Relaxed structures: Pd6SeS

In Pd6SeS, a fraction x of the Se atoms was replaced by Te. Every composition used one cell of 16 atoms with 2 of these sites, and the atoms and the lattice relaxed.

Pd6SeS (Amm2), relaxed in PBEsol:
{"group": "Amm2", "cell": {"a": 6.058, "b": 7.528, "c": 5.457}, "sites": [["Pd", "4c", 0.2432, 0, 0.0097], ["Pd", "4d", 0, 0.1964, 0.6602], ["Pd", "4e", 0.5, 0.1972, 0.327], ["S", "2a", 0, 0, 0.3295], ["Se", "2b", 0.5, 0, 0.6767]]}

Pd6SeS (Amm2), relaxed in r2SCAN:
{"group": "Amm2", "cell": {"a": 6.341, "b": 7.539, "c": 5.445}, "sites": [["Pd", "4c", 0.2422, 0, 0.0094], ["Pd", "4d", 0, 0.196, 0.6596], ["Pd", "4e", 0.5, 0.194, 0.3262], ["S", "2a", 0, 0, 0.3244], ["Se", "2b", 0.5, 0, 0.6851]]}

Pd6SeS (Amm2), relaxed in HSE06:
{"group": "Amm2", "cell": {"a": 6.287, "b": 7.546, "c": 5.434}, "sites": [["Pd", "4c", 0.2573, 0, 0.01], ["Pd", "4d", 0, 0.1959, 0.3348], ["Pd", "4e", 0.5, 0.1957, 0.6507], ["S", "2b", 0.5, 0, 0.3216], ["Se", "2a", 0, 0, 0.6874]]}

Pd12TeSeS2 (Imm2), unstable to distortion according to a learned potential, relaxed in r2SCAN (doubtful: it relaxed to a cell whose proportions differ from the given one's by over 8%):
{"group": "Imm2", "cell": {"a": 7.676, "b": 12.635, "c": 5.5}, "sites": [["Pd", "4c", 0.1864, 0, 0.68], ["Pd", "4c", 0.1976, 0.5, 0.6908], ["Pd", "4d", 0, 0.1292, 0.9928], ["Pd", "4d", 0, 0.3659, 0.979], ["Pd", "8e", 0.197, 0.2512, 0.3376], ["S", "4d", 0, 0.2445, 0.6646], ["Se", "2a", 0, 0, 0.3147], ["Te", "2b", 0, 0.5, 0.3204]]}

Pd12TeSeS2 (Imm2), unstable to distortion according to a learned potential, relaxed in HSE06:
{"group": "Imm2", "cell": {"a": 7.718, "b": 12.374, "c": 5.508}, "sites": [["Pd", "4c", 0.1907, 0, 0.6699], ["Pd", "4c", 0.2022, 0.5, 0.68], ["Pd", "4d", 0, 0.1284, 0.9916], ["Pd", "4d", 0, 0.3671, 0.9765], ["Pd", "8e", 0.1956, 0.252, 0.348], ["S", "4d", 0, 0.2443, 0.6672], ["Se", "2a", 0, 0, 0.3157], ["Te", "2b", 0, 0.5, 0.322]]}

Pd6TeS (Amm2), relaxed in PBEsol:
{"group": "Amm2", "cell": {"a": 5.753, "b": 7.953, "c": 5.632}, "sites": [["Pd", "4c", 0.2605, 0, 0.0216], ["Pd", "4d", 0, 0.2027, 0.3129], ["Pd", "4e", 0.5, 0.1958, 0.6623], ["S", "2b", 0.5, 0, 0.3473], ["Te", "2a", 0, 0, 0.6591]]}

Pd6TeS (Amm2), relaxed in r2SCAN (doubtful: it relaxed to a cell whose proportions differ from the given one's by over 8%):
{"group": "Amm2", "cell": {"a": 6.44, "b": 7.8, "c": 5.49}, "sites": [["Pd", "4c", 0.2718, 0, 0.0181], ["Pd", "4d", 0, 0.186, 0.2987], ["Pd", "4e", 0.5, 0.1984, 0.6673], ["S", "2b", 0.5, 0, 0.3469], ["Te", "2a", 0, 0, 0.6848]]}

Pd6TeS (Amm2), relaxed in HSE06 (doubtful: it relaxed to a cell whose proportions differ from the given one's by over 8%):
{"group": "Amm2", "cell": {"a": 6.255, "b": 7.815, "c": 5.546}, "sites": [["Pd", "4c", 0.2323, 0, 0.0202], ["Pd", "4d", 0, 0.1954, 0.6562], ["Pd", "4e", 0.5, 0.1914, 0.312], ["S", "2a", 0, 0, 0.3413], ["Te", "2b", 0.5, 0, 0.6818]]}
